Relaxed structures from a DFT study of interstitial Al in GeAsSe (Pnna)

They can include metastable forms and reference structures, such as a clean host or a free molecule. Learned potentials proposed many of the starting structures, and made any amorphous part.

A periodic cell (AlAs16Ge16Se16, charge -2, atomic moments summing to 0.6 μB), relaxed in r2SCAN+rVV10:
49
Lattice="10.1717 0 0 0 10.1885 0 0 0 11.9088" pbc="T T T"
Se 2.054 1.663 1.168
Se 0.328 8.647 1.312
As 4.747 4.377 1.384
As 2.986 6.059 1.444
Se 5.576 8.679 1.384
Se 7.319 1.709 1.528
As 9.79 4.238 1.613
As 8.086 5.999 1.592
Ge 1.278 0.046 2.785
Ge 3.799 2.502 2.799
Ge 4.055 7.699 2.933
Ge 6.409 0.055 2.971
Ge 9.171 7.668 3.034
Ge 1.373 5.143 3.087
Ge 6.332 5.141 3.126
Ge 8.726 2.648 3.173
As 2.907 9.307 4.394
As 9.864 0.938 4.502
Se 2.303 3.464 4.455
As 8.121 9.342 4.498
As 4.674 0.821 4.565
Se 0.459 6.689 4.647
Se 5.375 6.689 4.643
Se 7.255 3.675 4.748
As 1.834 0.771 7.089
As 5.569 9.319 7.121
Se 7.851 6.539 7.212
Se 9.915 3.443 7.416
Se 2.848 6.551 7.371
As 0.21 9.152 7.397
As 7.208 1.004 7.484
Se 4.538 3.322 7.649
Ge 3.791 0.207 8.455
Ge 8.885 5.064 8.739
Ge 6.407 7.631 8.796
Ge 1.413 7.681 8.904
Ge 3.674 5.061 9.032
Ge 8.823 10.163 9.01
Ge 1.268 2.304 9.201
Ge 6.146 2.452 9.206
Se 3.039 8.723 10.337
As 7.262 4.268 10.433
As 5.488 5.977 10.422
As 0.236 6.148 10.389
As 1.889 4.369 10.549
Se 7.897 8.549 10.451
Se 9.589 1.521 10.614
Al 3.013 1.073 10.693
Se 5.314 1.407 11.196

A periodic cell (AlAs32Ge32Se32, atomic moments summing to 0.6 μB), relaxed in r2SCAN+rVV10:
97
Lattice="10.1717 10.1885 0 10.1717 -10.1885 0 10.1717 0 -11.9088" pbc="T T T"
Al 16.343 -3.373 -11.606
Se 20.755 -1.59 -10.666
As 15.093 -5.412 -10.609
Se 25.827 -1.654 -10.563
Se 15.269 -1.331 -10.597
Se 12.334 1.645 -10.551
Se 17.45 1.566 -10.609
Se 22.695 1.602 -10.596
Se 20.705 8.677 -10.597
Se 27.55 1.569 -10.525
As 23.317 -4.276 -10.373
As 14.91 4.187 -10.368
As 20 4.2 -10.378
As 18.259 5.961 -10.376
As 19.985 -6.08 -10.324
As 13.054 -4.116 -10.32
As 18.318 -4.256 -10.167
Ge 21.723 0.019 -9.191
Ge 16.583 0.021 -9.067
Ge 11.402 0.058 -9.062
Ge 26.647 -0.045 -9.023
Ge 18.898 2.534 -8.967
Ge 18.771 -7.663 -8.868
Ge 24.39 -2.608 -8.924
Ge 19.427 -2.484 -8.937
Ge 13.805 2.561 -8.909
Ge 24.196 2.615 -8.921
Ge 19.345 7.635 -8.935
Ge 21.659 -5.143 -8.753
Ge 14.06 -2.5 -8.807
Ge 16.579 5.087 -8.774
Ge 16.52 -5.037 -8.677
Ge 21.669 4.989 -8.724
As 20.041 0.891 -7.572
As 23.24 -0.976 -7.52
As 8.041 -0.914 -7.485
As 18.279 -0.866 -7.507
As 14.903 0.9 -7.481
As 13.066 -0.772 -7.41
As 24.963 0.737 -7.411
As 9.73 0.879 -7.445
Se 10.625 -3.51 -7.303
Se 20.743 -3.539 -7.275
Se 15.679 -3.323 -7.27
Se 22.477 3.354 -7.266
Se 17.493 3.487 -7.298
Se 15.641 6.632 -7.257
Se 17.368 -6.679 -7.203
Se 12.406 3.503 -7.225
Se 14.859 -6.689 -4.676
Se 8.162 -3.45 -4.748
Se 14.879 3.422 -4.73
Se 20.021 3.489 -4.694
Se 12.964 6.593 -4.745
Se 13.07 -3.498 -4.623
Se 18.139 -3.513 -4.642
As 5.512 -0.805 -4.594
Se 9.795 3.49 -4.615
As 7.293 0.934 -4.478
As 22.461 0.858 -4.454
As 10.576 -0.864 -4.379
As 15.622 -0.877 -4.38
As 20.712 -0.88 -4.417
As 17.395 0.839 -4.435
As 12.298 0.883 -4.347
Ge 13.796 4.95 -3.295
Ge 8.965 -5.079 -3.234
Ge 13.982 -5.102 -3.162
Ge 6.604 -2.513 -3.222
Ge 8.876 5.091 -3.146
Ge 11.225 -7.654 -3
Ge 16.733 -2.551 -2.972
Ge 16.3 2.519 -3.029
Ge 6.14 2.555 -3.04
Ge 11.644 7.611 -3.037
Ge 11.677 -2.531 -2.948
Ge 3.852 -0.014 -2.92
Ge 11.145 2.503 -2.906
Ge 8.835 -0.067 -2.778
Ge 13.979 0.023 -2.761
Ge 19.055 -0.003 -2.803
As 15.647 5.935 -1.97
As 17.414 4.245 -1.686
As 12.322 -5.99 -1.561
As 10.577 -4.244 -1.557
As 7.201 4.21 -1.556
As 10.54 5.996 -1.555
As 15.639 -4.223 -1.55
As 12.257 4.22 -1.523
Se 2.954 -1.626 -1.434
Se 4.741 1.551 -1.385
Se 9.773 -8.567 -1.336
Se 13.104 -1.59 -1.281
Se 18.14 -1.58 -1.309
Se 9.726 1.544 -1.273
Se 14.914 1.643 -1.308
Se 7.757 -1.868 -1.228

A periodic cell (AlAs16Ge16Se16, atomic moments summing to 0.6 μB), relaxed in r2SCAN+rVV10:
49
Lattice="10.1717 0 0 0 10.1885 0 0 0 11.9088" pbc="T T T"
Se 7.206 1.799 1.219
Se 0.477 8.584 1.242
Se 5.363 8.671 1.172
Se 2.169 1.661 1.335
As 8.062 5.941 1.445
As 4.702 4.236 1.59
As 9.854 4.249 1.573
As 2.969 5.956 1.56
Ge 6.189 0.169 2.585
Ge 1.271 0.033 2.768
Ge 9.1 7.69 2.79
Ge 8.666 2.622 2.937
Ge 4.036 7.706 2.9
Ge 3.541 2.623 3.038
Ge 6.396 5.155 3.118
Ge 1.251 5.248 3.235
As 7.929 9.411 4.04
As 9.717 0.898 4.322
As 4.682 0.922 4.403
As 2.933 9.348 4.375
Se 7.299 3.578 4.635
Se 5.504 6.806 4.561
Se 2.144 3.588 4.695
Se 0.135 7.048 4.766
Al 8.796 8.482 6.308
Se 2.924 6.481 7.249
As 7.513 0.32 7.291
Se 7.761 6.429 7.35
Se 4.835 3.285 7.403
Se 9.788 3.432 7.387
As 5.472 9.184 7.545
As 2.263 0.916 7.566
As 0.592 9.262 7.771
Ge 3.869 4.921 8.782
Ge 8.913 4.998 8.939
Ge 1.055 2.49 9.04
Ge 1.682 7.492 8.981
Ge 6.414 2.369 9.09
Ge 6.478 7.585 9.074
Ge 3.929 0.041 9.194
Ge 8.945 10.102 9.228
As 2.175 4.155 10.435
As 0.471 5.938 10.422
As 5.408 5.911 10.449
As 7.199 4.27 10.56
Se 8.066 8.431 10.646
Se 3.067 8.522 10.598
Se 9.821 1.537 10.71
Se 4.719 1.615 10.737

A periodic cell (AlAs32Ge32Se32, atomic moments summing to 0.6 μB), relaxed in r2SCAN+rVV10:
97
Lattice="10.1717 10.1885 0 10.1717 -10.1885 0 10.1717 0 -11.9088" pbc="T T T"
Se 25.719 -1.569 -10.715
Se 27.593 1.713 -10.728
Se 20.855 8.542 -10.676
Se 15.637 -1.598 -10.587
Se 20.722 -1.596 -10.59
Se 12.418 1.586 -10.638
Se 17.437 1.601 -10.587
Se 22.533 1.609 -10.563
As 18.232 5.922 -10.47
As 19.968 -5.932 -10.376
As 13.137 -4.235 -10.353
As 23.3 -4.23 -10.36
As 14.881 4.22 -10.364
As 20.009 4.192 -10.363
As 14.865 -5.974 -10.308
As 18.199 -4.208 -10.347
Ge 26.53 0.144 -9.322
Ge 11.503 -0.01 -9.171
Ge 16.544 -0.001 -9.106
Ge 21.62 0.005 -9.1
Ge 19.308 7.649 -9.121
Ge 18.836 -7.605 -9
Ge 24.384 -2.516 -8.974
Ge 14.222 -2.55 -8.924
Ge 19.307 -2.541 -8.918
Ge 13.786 2.548 -8.94
Ge 18.873 2.555 -8.942
Ge 23.88 2.609 -8.859
Ge 16.576 5.121 -8.802
Ge 16.539 -5.087 -8.73
Ge 21.629 -5.088 -8.749
Ge 21.585 5.205 -8.708
As 7.983 -0.784 -7.912
As 9.773 0.872 -7.639
As 18.215 -0.86 -7.496
As 23.3 -0.869 -7.509
As 13.128 -0.849 -7.503
As 14.884 0.886 -7.508
As 19.959 0.889 -7.501
As 25.029 0.895 -7.518
Se 17.462 -6.71 -7.281
Se 20.722 -3.501 -7.254
Se 12.347 3.482 -7.279
Se 17.476 3.552 -7.283
Se 15.67 6.74 -7.33
Se 15.653 -3.478 -7.247
Se 22.467 3.573 -7.222
Se 10.318 -3.15 -7.133
Al 8.759 -1.728 -5.644
Se 15.047 -6.755 -4.654
Se 13.1 -3.571 -4.687
Se 7.722 -3.782 -4.598
Se 18.183 -3.504 -4.62
As 7.449 0.264 -4.646
Se 14.872 3.395 -4.599
Se 9.738 3.468 -4.571
Se 20.014 3.47 -4.646
Se 13.073 6.554 -4.64
As 5.427 -1.048 -4.362
As 15.674 -0.872 -4.415
As 20.8 -0.909 -4.406
As 22.554 0.839 -4.423
As 12.322 0.897 -4.38
As 17.437 0.856 -4.417
As 10.677 -0.909 -4.14
Ge 14.091 -5.174 -3.224
Ge 8.964 -5.194 -3.081
Ge 13.954 4.993 -3.11
Ge 8.85 5.096 -3.078
Ge 11.287 -7.684 -3.001
Ge 16.759 -2.536 -2.979
Ge 6.394 2.445 -2.99
Ge 11.723 7.605 -2.981
Ge 11.804 -2.674 -2.938
Ge 11.152 2.524 -2.917
Ge 16.341 2.485 -2.948
Ge 6.463 -2.641 -2.842
Ge 14.018 -0.005 -2.8
Ge 19.116 -0.026 -2.821
Ge 3.882 0.055 -2.768
Ge 8.872 -0.078 -2.683
As 12.422 -6.043 -1.589
As 15.62 -4.164 -1.564
As 10.655 -4.292 -1.52
As 17.437 4.135 -1.495
As 12.268 4.192 -1.494
As 7.168 4.308 -1.465
As 15.613 5.831 -1.459
As 10.575 5.984 -1.537
Se 9.858 -8.616 -1.337
Se 8.031 -1.778 -1.273
Se 2.992 -1.62 -1.346
Se 13.128 -1.597 -1.301
Se 18.169 -1.571 -1.315
Se 14.916 1.56 -1.278
Se 4.732 1.677 -1.306
Se 9.774 1.547 -1.227

A periodic cell (AlAs16Ge16Se16, atomic moments summing to 0.6 μB), relaxed in r2SCAN+rVV10:
49
Lattice="10.1717 0 0 0 10.1885 0 0 0 11.9088" pbc="T T T"
Al 3.89 0.369 0.726
Se 1.607 1.83 1.21
Se 0.303 8.565 1.333
Se 7.29 1.453 1.412
As 4.762 4.227 1.432
Se 5.623 8.491 1.427
As 2.972 5.896 1.455
As 9.729 4.161 1.566
As 8.005 5.995 1.639
Ge 3.761 2.284 2.649
Ge 1.162 0.059 2.752
Ge 8.664 2.523 3.037
Ge 3.977 7.556 2.97
Ge 6.453 10.106 3.023
Ge 1.338 4.957 3.087
Ge 9.19 7.563 3.076
Ge 6.309 5.068 3.155
As 2.896 9.325 4.285
Se 2.389 3.357 4.442
As 4.712 0.806 4.528
As 9.802 0.89 4.494
Se 0.503 6.557 4.637
As 8.138 9.232 4.556
Se 7.215 3.484 4.665
Se 5.327 6.604 4.668
Se 9.858 3.565 7.209
Se 7.953 6.683 7.217
Se 4.71 3.549 7.254
Se 2.934 6.723 7.319
As 7.204 0.873 7.44
As 2.134 0.906 7.488
As 0.413 9.294 7.463
As 5.446 9.31 7.463
Ge 8.902 5.125 8.706
Ge 3.81 5.1 8.797
Ge 1.016 2.575 8.914
Ge 6.209 2.622 8.85
Ge 6.564 7.651 8.904
Ge 8.881 0 9.023
Ge 1.5 7.681 8.963
Ge 3.801 0.043 9.075
As 7.257 4.258 10.345
As 0.361 5.997 10.333
As 2.088 4.253 10.372
As 5.502 5.981 10.358
Se 9.702 1.628 10.52
Se 4.676 1.695 10.548
Se 8.01 8.606 10.541
Se 2.895 8.783 10.719

A periodic cell (AlAs32Ge32Se32, charge +2, atomic moments summing to 0.6 μB), relaxed in r2SCAN+rVV10:
97
Lattice="10.1717 10.1885 0 10.1717 -10.1885 0 10.1717 0 -11.9088" pbc="T T T"
Al 21.983 7.136 -11.724
Se 15.583 -1.663 -10.582
Se 20.712 -1.629 -10.627
Se 25.8 -1.615 -10.629
Se 12.381 1.515 -10.634
Se 17.427 1.531 -10.643
Se 22.482 1.588 -10.579
Se 27.547 1.622 -10.609
Se 20.48 8.698 -10.585
As 19.954 -5.999 -10.391
As 18.206 -4.254 -10.398
As 23.278 -4.24 -10.383
As 14.842 4.193 -10.395
As 25.002 4.185 -10.357
As 18.192 5.903 -10.352
As 19.95 4.169 -10.313
As 13.073 -4.304 -9.968
Ge 11.495 0.016 -9.063
Ge 16.525 -0.034 -9.126
Ge 21.598 -0.045 -9.118
Ge 26.656 -0.001 -9.138
Ge 18.831 -7.641 -8.96
Ge 19.293 -2.576 -8.962
Ge 24.387 -2.569 -8.958
Ge 13.755 2.531 -8.959
Ge 18.811 2.465 -8.947
Ge 23.89 2.507 -8.904
Ge 16.55 -5.106 -8.767
Ge 21.604 -5.105 -8.776
Ge 14.271 -2.508 -8.799
Ge 16.489 5.041 -8.767
Ge 19.169 7.547 -8.818
Ge 21.462 4.957 -8.532
As 18.18 -0.926 -7.521
As 23.283 -0.905 -7.519
As 7.983 -0.84 -7.505
As 19.924 0.815 -7.513
As 25.02 0.849 -7.499
As 9.77 0.88 -7.532
As 14.891 0.899 -7.514
As 13.136 -0.845 -7.425
Se 17.436 -6.695 -7.273
Se 20.699 -3.515 -7.283
Se 12.334 3.473 -7.301
Se 17.424 3.46 -7.29
Se 15.648 6.679 -7.293
Se 15.664 -3.55 -7.209
Se 10.514 -3.46 -7.19
Se 22.515 3.392 -7.145
Se 18.164 -3.527 -4.654
Se 14.949 3.439 -4.702
Se 19.95 3.481 -4.662
Se 13.143 6.622 -4.744
Se 14.924 -6.689 -4.645
Se 7.989 -3.507 -4.638
Se 13.07 -3.524 -4.65
Se 9.869 3.542 -4.635
As 20.774 -0.861 -4.475
As 5.542 -0.843 -4.458
As 22.498 0.938 -4.499
As 10.555 -0.889 -4.388
As 15.656 -0.889 -4.404
As 12.308 0.85 -4.407
As 17.426 0.832 -4.423
As 7.281 0.89 -4.397
Ge 8.909 -5.099 -3.165
Ge 13.977 -5.113 -3.16
Ge 8.781 5.031 -3.168
Ge 14.067 5.051 -3.235
Ge 11.736 7.619 -3.141
Ge 11.223 -7.636 -3.011
Ge 11.673 -2.557 -2.979
Ge 16.744 -2.564 -2.989
Ge 6.586 -2.529 -2.985
Ge 6.145 2.541 -2.967
Ge 11.236 2.514 -2.966
Ge 16.343 2.515 -2.998
Ge 3.839 0.073 -2.923
Ge 8.912 0.002 -2.773
Ge 13.987 -0.011 -2.804
Ge 19.11 -0.03 -2.83
As 10.697 5.897 -1.711
As 12.307 -5.979 -1.556
As 10.569 -4.224 -1.559
As 12.438 4.161 -1.595
As 17.422 4.198 -1.571
As 15.677 5.937 -1.589
As 15.618 -4.199 -1.548
As 7.178 4.228 -1.492
Se 3.015 -1.785 -1.377
Se 9.845 -8.632 -1.337
Se 7.971 -1.575 -1.295
Se 13.085 -1.601 -1.317
Se 18.195 -1.627 -1.35
Se 4.708 1.586 -1.331
Se 9.811 1.617 -1.29
Se 14.892 1.602 -1.336

A periodic cell (AlAs16Ge16Se16, charge +2, atomic moments summing to 0.5 μB), relaxed in r2SCAN+rVV10:
49
Lattice="10.1717 0 0 0 10.1885 0 0 0 11.9088" pbc="T T T"
Se 0.374 8.525 1.238
Se 2.226 1.511 1.26
Se 5.468 8.531 1.3
Se 7.067 1.675 1.479
As 9.817 4.171 1.494
As 2.976 5.89 1.528
As 8.041 5.864 1.477
As 4.7 4.163 1.551
Ge 1.307 10.099 2.726
Ge 9.134 7.555 2.893
Ge 6.302 10.056 2.887
Ge 3.577 2.492 2.959
Ge 8.804 2.552 3.017
Ge 4.054 7.549 2.97
Ge 1.287 5.044 3.125
Ge 6.383 5.04 3.129
As 9.814 0.782 4.35
As 4.623 0.809 4.421
As 2.909 9.204 4.371
As 8.059 9.206 4.369
Se 2.142 3.431 4.615
Se 7.308 3.447 4.62
Se 0.339 6.616 4.598
Se 5.508 6.64 4.625
Se 4.702 3.479 7.187
Se 2.896 6.591 7.16
Se 9.745 3.473 7.295
Se 8.087 6.784 7.347
As 0.536 9.235 7.341
As 5.547 9.371 7.344
As 2.193 0.929 7.409
As 7.331 0.932 7.364
Ge 3.825 5.077 8.698
Ge 6.224 2.611 8.799
Ge 8.923 5.108 8.8
Ge 6.487 7.684 8.848
Ge 1.08 2.567 8.891
Ge 1.568 7.593 8.851
Ge 9.042 10.126 8.879
Ge 3.85 10.157 8.96
As 7.178 4.255 10.342
As 0.454 5.981 10.34
As 5.436 6.024 10.32
As 2.168 4.226 10.354
Se 4.79 1.572 10.513
Se 3.005 8.569 10.482
Se 10.011 1.322 10.571
Se 7.878 8.817 10.579
Al 7.26 1.042 11.025

A periodic cell (AlAs16Ge16Se16, charge +2, atomic moments summing to 0.6 μB), relaxed in r2SCAN+rVV10:
49
Lattice="10.1717 0 0 0 10.1885 0 0 0 11.9088" pbc="T T T"
Se 2.124 1.588 1.314
Se 7.234 1.55 1.314
Se 5.427 8.513 1.279
Se 0.475 8.338 1.398
As 4.666 4.164 1.547
As 9.841 4.112 1.592
As 2.912 5.879 1.556
As 8.115 5.847 1.655
Ge 6.335 10.108 2.768
Ge 1.253 0.056 2.857
Ge 3.982 7.606 2.95
Ge 3.597 2.485 2.962
Ge 8.616 2.506 2.993
Ge 9.135 7.545 3.119
Ge 1.295 5.011 3.217
Ge 6.22 5.034 3.21
As 4.698 0.823 4.389
As 9.708 0.866 4.439
As 2.923 9.293 4.411
As 7.978 9.26 4.416
Se 2.246 3.438 4.679
Se 7.264 3.514 4.684
Se 0.364 6.572 4.742
Se 5.389 6.694 4.651
Se 9.811 3.437 7.189
Se 2.975 6.655 7.201
Se 7.931 6.748 7.199
Se 4.735 3.478 7.286
As 0.422 9.376 7.393
As 2.182 0.943 7.489
As 7.218 0.897 7.533
As 5.429 9.347 7.493
Ge 8.74 5.01 8.55
Ge 3.787 5.064 8.75
Ge 1.572 7.728 8.763
Ge 1.026 2.559 8.939
Ge 6.462 7.597 8.851
Ge 6.097 2.529 8.993
Ge 3.784 0.043 9.137
Ge 8.956 0.038 9.055
As 0.366 5.962 9.937
As 7.217 4.255 10.345
As 2.072 4.265 10.396
As 5.44 5.957 10.354
Se 9.779 1.612 10.602
Se 2.862 8.579 10.562
Se 7.793 8.742 10.605
Se 4.64 1.641 10.658
Al 9.258 7.144 11.722

A periodic cell (AlAs32Ge32Se32, charge +2, atomic moments summing to 0.6 μB), relaxed in r2SCAN+rVV10:
97
Lattice="10.1717 10.1885 0 10.1717 -10.1885 0 10.1717 0 -11.9088" pbc="T T T"
Se 25.835 -1.674 -10.555
Se 15.614 -1.611 -10.613
Se 20.735 -1.628 -10.592
Se 27.65 1.521 -10.58
Se 12.352 1.561 -10.605
Se 17.455 1.585 -10.611
Se 22.545 1.575 -10.575
Se 20.828 8.353 -10.498
As 18.217 -4.24 -10.36
As 23.27 -4.223 -10.36
As 14.834 4.21 -10.385
As 14.901 -6.006 -10.332
As 19.953 -5.996 -10.347
As 13.154 -4.269 -10.322
As 20.061 4.147 -10.316
As 18.3 5.869 -10.241
Ge 26.732 -0.054 -9.085
Ge 16.55 -0.023 -9.135
Ge 21.629 -0.026 -9.105
Ge 11.493 0.041 -9.03
Ge 13.775 2.525 -8.95
Ge 18.855 -7.658 -8.917
Ge 14.229 -2.554 -8.914
Ge 19.312 -2.569 -8.929
Ge 24.377 -2.585 -8.9
Ge 18.856 2.512 -8.93
Ge 23.975 2.511 -8.913
Ge 19.325 7.568 -8.767
Ge 16.556 -5.101 -8.743
Ge 21.619 -5.118 -8.747
Ge 16.423 5.022 -8.688
Ge 21.691 5.049 -8.686
As 13.176 -0.852 -7.461
As 18.209 -0.886 -7.518
As 23.302 -0.884 -7.497
As 25.07 0.84 -7.491
As 9.794 0.892 -7.467
As 14.917 0.884 -7.522
As 19.96 0.855 -7.507
As 8.056 -0.878 -7.442
Se 17.439 -6.707 -7.255
Se 15.647 -3.507 -7.257
Se 20.717 -3.523 -7.254
Se 12.385 3.487 -7.273
Se 10.578 -3.586 -7.161
Se 22.584 3.449 -7.218
Se 17.478 3.488 -7.238
Se 15.607 6.662 -7.21
Se 18.15 -3.45 -4.697
Se 9.824 3.444 -4.734
Se 13.135 6.649 -4.717
Se 14.893 -6.707 -4.619
Se 7.972 -3.512 -4.617
Se 13.096 -3.499 -4.616
Se 14.885 3.496 -4.647
Se 19.954 3.477 -4.615
As 20.762 -0.811 -4.501
As 5.47 -0.894 -4.377
As 10.554 -0.895 -4.381
As 15.608 -0.84 -4.396
As 7.213 0.847 -4.391
As 12.297 0.853 -4.412
As 17.384 0.898 -4.402
As 22.523 0.93 -4.418
Ge 8.762 4.992 -3.339
Ge 14.016 5.102 -3.153
Ge 8.887 -5.097 -3.133
Ge 13.953 -5.122 -3.142
Ge 16.649 -2.606 -3.067
Ge 11.744 7.716 -3.144
Ge 11.223 -7.628 -2.96
Ge 11.673 -2.546 -2.95
Ge 6.107 2.501 -2.952
Ge 11.2 2.529 -2.991
Ge 16.292 2.572 -2.96
Ge 6.582 -2.547 -2.942
Ge 19.125 0.066 -2.862
Ge 3.81 0.017 -2.788
Ge 8.888 -0.009 -2.782
Ge 13.947 0.023 -2.771
As 10.57 5.936 -1.946
As 15.64 -4.239 -1.554
As 7.231 4.213 -1.574
As 12.292 -5.958 -1.515
As 10.551 -4.206 -1.533
As 12.302 4.222 -1.547
As 17.396 4.224 -1.514
As 15.651 5.972 -1.515
Se 9.836 -8.624 -1.28
Se 2.857 -1.612 -1.347
Se 7.986 -1.584 -1.277
Se 13.077 -1.58 -1.282
Se 17.962 -1.432 -1.32
Se 4.701 1.585 -1.262
Se 9.771 1.629 -1.319
Se 14.833 1.656 -1.303
Al 9.268 7.16 -0.193

A periodic cell (AlAs16Ge16Se16, charge +3), relaxed in HSE06:
49
Lattice="10.1717 0 0 0 10.1885 0 0 0 11.9088" pbc="T T T"
Al 3.791 0.006 0.179
Se 0.457 8.542 1.32
Se 5.337 8.723 1.327
Se 2.276 1.462 1.382
Se 7.209 1.606 1.354
As 8.096 5.89 1.515
As 4.718 4.187 1.596
As 9.807 4.168 1.571
As 2.97 5.894 1.559
Ge 6.379 0.061 2.902
Ge 9.177 7.571 2.938
Ge 1.25 10.072 2.912
Ge 8.645 2.556 2.997
Ge 3.94 7.581 3.049
Ge 3.707 2.557 3.111
Ge 6.414 5.085 3.135
Ge 1.274 5.071 3.161
As 9.728 0.854 4.398
As 8.046 9.227 4.372
As 4.696 0.832 4.52
Se 5.571 6.787 4.541
As 2.93 9.265 4.504
Se 2.11 3.404 4.604
Se 0.391 6.67 4.638
Se 7.261 3.517 4.661
Se 9.767 3.508 7.292
Se 7.987 6.685 7.27
Se 2.941 6.761 7.335
As 2.037 0.936 7.414
Se 4.662 3.451 7.351
As 5.593 9.324 7.407
As 7.301 0.914 7.517
As 0.326 9.346 7.494
Ge 3.809 0.025 8.814
Ge 3.792 5.11 8.801
Ge 8.871 5.106 8.762
Ge 1.349 7.607 8.844
Ge 6.249 2.631 8.881
Ge 6.597 7.658 8.92
Ge 1.009 2.578 8.952
Ge 8.897 0.024 9.16
As 5.476 5.999 10.345
Se 4.464 1.673 10.446
As 2.08 4.284 10.369
As 7.204 4.277 10.407
As 0.345 6 10.375
Se 3.126 8.556 10.414
Se 9.819 1.604 10.628
Se 7.967 8.616 10.598

A periodic cell (AlAs16Ge16Se16, charge +2, net moment 1 μB), relaxed in HSE06:
49
Lattice="10.1717 0 0 0 10.1885 0 0 0 11.9088" pbc="T T T"
Al 3.927 0.034 0.211
Se 0.46 8.55 1.336
Se 2.32 1.454 1.386
Se 7.179 1.594 1.393
Se 5.414 8.716 1.395
As 9.78 4.21 1.515
As 2.983 5.914 1.55
As 8.068 5.941 1.494
As 4.717 4.189 1.604
Ge 1.268 10.081 2.921
Ge 6.406 0.052 2.986
Ge 8.671 2.571 2.978
Ge 9.168 7.592 2.954
Ge 3.698 2.561 3.127
Ge 1.262 5.078 3.118
Ge 6.425 5.088 3.13
Ge 3.972 7.577 3.065
As 9.764 0.888 4.42
As 8.103 9.25 4.447
As 2.939 9.258 4.515
As 4.686 0.85 4.566
Se 2.078 3.421 4.591
Se 0.381 6.645 4.633
Se 5.572 6.748 4.575
Se 7.292 3.534 4.657
Se 4.688 3.509 7.283
Se 9.742 3.485 7.276
Se 2.9 6.726 7.277
Se 7.963 6.671 7.27
As 2.033 0.896 7.405
As 0.28 9.321 7.386
As 7.279 0.902 7.498
As 5.551 9.325 7.453
Ge 6.225 2.643 8.842
Ge 3.771 5.12 8.761
Ge 8.872 5.091 8.76
Ge 1.348 7.641 8.843
Ge 3.763 0.005 8.886
Ge 1.001 2.549 8.923
Ge 6.583 7.647 8.933
Ge 8.898 10.174 9.104
As 2.081 4.245 10.337
As 0.342 5.949 10.346
As 5.446 5.989 10.338
Se 4.484 1.707 10.436
As 7.18 4.274 10.375
Se 9.812 1.56 10.593
Se 3.102 8.619 10.559
Se 7.973 8.609 10.595

A periodic cell (AlAs16Ge16Se16, charge +1), relaxed in HSE06:
49
Lattice="10.1717 0 0 0 10.1885 0 0 0 11.9088" pbc="T T T"
Al 0.834 6.522 0.555
Se 5.445 8.591 1.267
Se 0.013 8.729 1.315
Se 2.011 1.548 1.466
Se 7.076 1.699 1.477
As 9.911 4.445 1.478
As 4.791 3.938 1.607
As 7.96 5.877 1.617
As 3.029 5.791 1.67
Ge 6.272 10.164 2.835
Ge 4.1 7.586 2.91
Ge 8.786 2.51 3.05
Ge 1.179 10.12 2.968
Ge 3.51 2.427 3.069
Ge 8.947 7.547 3.084
Ge 6.386 4.89 3.232
Ge 1.281 5.043 3.257
As 2.901 9.118 4.406
As 4.585 0.735 4.462
As 7.858 9.209 4.463
As 9.634 0.709 4.562
Se 5.443 6.583 4.577
Se 0.409 6.769 4.616
Se 7.315 3.407 4.777
Se 2.213 3.486 4.754
Se 3.071 6.691 7.181
Se 4.851 3.506 7.271
Se 9.826 3.547 7.311
Se 7.994 6.677 7.293
As 0.44 9.386 7.395
As 2.194 0.934 7.477
As 5.541 9.361 7.526
As 7.28 0.918 7.574
Ge 3.912 5.101 8.698
Ge 1.653 7.748 8.736
Ge 8.811 5.071 8.773
Ge 1.071 2.547 8.934
Ge 6.615 7.677 8.949
Ge 6.169 2.57 9.01
Ge 3.851 0.067 9.091
Ge 8.979 10.186 9.097
As 0.586 5.995 10.036
As 2.24 4.223 10.282
As 5.482 6.018 10.348
As 7.209 4.279 10.457
Se 2.97 8.589 10.518
Se 9.841 1.607 10.592
Se 4.654 1.677 10.608
Se 8.096 8.572 10.568

A periodic cell (AlAs16Ge16Se16, net moment 1 μB), relaxed in HSE06:
49
Lattice="10.1717 0 0 0 10.1885 0 0 0 11.9088" pbc="T T T"
Al 1.41 3.392 0.335
Se 7.207 1.51 1.342
As 2.687 5.38 1.312
Se 2.451 1.37 1.388
Se 5.416 8.494 1.366
Se 0.438 8.595 1.409
As 4.725 4.12 1.619
As 7.972 6.019 1.579
As 9.626 4.233 1.831
Ge 6.315 10.078 2.819
Ge 3.772 7.556 2.942
Ge 8.491 2.474 3.049
Ge 9.157 7.639 3.007
Ge 1.277 10.152 2.977
Ge 3.714 2.512 3.121
Ge 6.257 5.236 3.207
Ge 1.276 5.037 3.258
As 8.011 9.273 4.421
As 4.776 0.84 4.508
As 9.705 0.894 4.467
As 2.993 9.345 4.528
Se 7.156 3.583 4.642
Se 2.132 3.361 4.671
Se 0.384 6.682 4.676
Se 5.402 6.84 4.674
Se 4.81 3.51 7.241
Se 9.68 3.477 7.202
Se 2.979 6.816 7.156
Se 7.955 6.711 7.261
As 2.207 0.888 7.452
As 0.409 9.376 7.476
As 7.28 0.908 7.563
As 5.541 9.368 7.576
Ge 4.011 5.255 8.578
Ge 8.876 5.113 8.701
Ge 1.06 2.594 8.75
Ge 1.548 7.707 8.839
Ge 6.16 2.589 8.966
Ge 6.676 7.723 8.986
Ge 3.83 0.055 9.121
Ge 8.996 0.104 9.177
As 2.182 4.34 9.964
As 0.425 6.01 10.209
As 5.512 6.042 10.331
As 7.236 4.307 10.358
Se 2.931 8.6 10.547
Se 4.697 1.674 10.603
Se 8.156 8.604 10.602
Se 10.039 1.973 10.704
